Ca2BVO6 (R3)

This crystal was built from Mg2BVO6 (R3; itself made from ZnGeO3 by substitution) by replacing Mg by Ca.

How was it computed?
Quantum ESPRESSO relaxed the cell in PBEsol, with GBRV 1.5 ultrasoft PBEsol pseudopotentials, cutoffs of 45 Ry for the orbitals and 360 Ry for the density, and Gaussian smearing of 0.02 eV. That geometry also served for the hybrid HSE03 (VASP). A copy was also relaxed with the machine-learned potential PET-OMat-S.

Computing times, on virtual CPUs of a shared server
Method | k-points | One run
PBEsol (Quantum ESPRESSO) | 6×6×6 | 2.6 min on 4 CPUs
HSE03 (VASP) | 3×3×3 | not given
PET-OMat-S | n/a | under 1 s on 1 CPU
One run is the wall time to compute the 10-atom cell from scratch, at fixed geometry with those k-points, plus any analysis of its bands, orbitals and charges, which differs between methods.

A machine-learned potential finds that this structure, once disturbed, distorts and gains at least 87 meV per atom. In PBEsol, the conduction edge lies off the points of symmetry and was only roughly located, which at times puts the electron mass 10% or more off.

Where are the atoms?
The crystal is trigonal (R3). Its primitive cell in extended XYZ format, in Å:
10
Lattice="0 2.9508 5.0252 -2.5555 -1.4754 5.0252 2.5555 -1.4754 5.0252" pbc="T T T"
B 0 0 1.425
O 1.071 1.692 8.802
O 0.93 -1.774 8.802
O -2.001 0.082 8.802
O -1.194 -1.817 6.392
O 2.171 -0.125 6.392
O -0.977 1.943 6.392
Ca 0 0 9.721
Ca 0 0 5.607
V 0 0 13.044

Ca has 6 O at 2.20 to 2.47 Å; V has 3 O at 1.69 Å; B has 3 O at 1.40 Å.

What does the calculation predict?
Band gap (eV): PBEsol gives 2.91, HSE03 gives 4.10
Formation energy (eV/atom): PBEsol gives −2.688
Volume per atom (Å³): PBEsol gives 11.37, PET-OMat-S gives 11.96
Harmonic-mean electron mass (m_e): PBEsol gives 4.585

In PBEsol the gap is direct; the valence edge is mainly O p; the conduction edge is mainly V d.

What is known of its stability?
At 0 K, PET-OMat-S finds it unstable against strain.